Relaxed structures: Ba2GeTe5

In Ba2GeTe5, a fraction x of the Ba atoms was replaced by Sr. Every composition used one cell of 8 atoms with 2 of these sites, and the atoms and the lattice relaxed.

Ba2GeTe5 (Cm), relaxed in r2SCAN (GPAW):
{"group": "Cm", "cell": {"a": 9.06, "b": 11.484, "c": 7.382, "beta": 125.87}, "sites": [["Ba", "4b", 0.0062, 0.2471, 0.0015], ["Ge", "2a", 0.495, 0, 0.3633], ["Te", "2a", 0.242, 0, 0.9386], ["Te", "2a", 0.249, 0.5, 0.0142], ["Te", "2a", 0.3237, 0.5, 0.4312], ["Te", "4b", 0.4744, 0.2064, 0.487]]}

Ba2GeTe5 (Cm), relaxed in HSE06 (our DFT code):
{"group": "Cm", "cell": {"a": 9.031, "b": 11.442, "c": 7.408, "beta": 126.25}, "sites": [["Ba", "4b", 0.0051, 0.2481, 0.0016], ["Ge", "2a", 0.4982, 0, 0.3665], ["Te", "2a", 0.2407, 0, 0.9423], ["Te", "2a", 0.2424, 0.5, 0.0095], ["Te", "2a", 0.3248, 0.5, 0.428], ["Te", "4b", 0.4773, 0.2075, 0.4876]]}
